NaIn2Cl3 (Immm)

This crystal was modelled from NaIn2I3 (Immm) by replacing I by Cl.

The geometry is from r2SCAN (our DFT code, 500 eV cutoff) under symmetry constraints. Single-point runs followed with the hybrid HSE06 (VASP). Values from PBEsol (VASP) and the machine-learned potential PET-MAD-S 1.6 follow a separate relaxation.

Computing times, on virtual CPUs of a shared AMD EPYC server
Method | k-points | One run
r2SCAN (our DFT code) | 5×5×5 | 33 s on 1 CPU
PBEsol (VASP) | 5×5×5 | not given
r2SCAN+rVV10 (VASP) | 5×5×5 | not given
HSE06 (VASP) | 3×3×3 | not given
PET-MAD-S 1.6 | n/a | under 1 s on 1 CPU
One run is the wall time to compute the 6-atom cell from scratch, at fixed geometry with those k-points, plus any analysis of its bands, orbitals and charges, which differs between methods.

A machine-learned potential finds that this structure, once disturbed, distorts and gains at least 12 meV per atom.

data_NaIn2Cl3
_symmetry_space_group_name_H-M 'Immm'
_symmetry_Int_Tables_number 71
_cell_length_a 4.01
_cell_length_b 6.011
_cell_length_c 14.222
_cell_angle_alpha 90
_cell_angle_beta 90
_cell_angle_gamma 90
loop_
_atom_site_label
_atom_site_fract_x
_atom_site_fract_y
_atom_site_fract_z
Na1 0 0 0
In1 0 0 0.3358
Cl1 0 0.5 0
Cl2 0.5 0 0.1329

Na has 6 Cl at 2.76 to 3.01 Å; In has 4 Cl at 3.04 to 3.08 Å.

Band gap (eV): r2SCAN gives 1.71, HSE06 gives 2.07, PBEsol gives 1.45
Formation energy (eV/atom): r2SCAN gives −1.297, PBEsol gives −1.102, PET-MAD-S 1.6 gives −1.291
Volume per atom (Å³): r2SCAN gives 28.57, PBEsol gives 27.57, PET-MAD-S 1.6 gives 28.93
Mean static permittivity: PBEsol gives 24.8
Harmonic-mean electron mass (m_e): r2SCAN gives 0.433, PBEsol gives 0.408
Harmonic-mean hole mass (m_e): r2SCAN gives 0.63

In r2SCAN the gap is nearly direct; the valence edge is mainly In s and Cl p; the conduction edge is mainly In p. BLYP in our DFT code disagrees on the volume per atom, giving 32.38 Å³.

At 0 K, r2SCAN finds it unstable, with imaginary vibration at the zone centre (down to 54i cm⁻¹).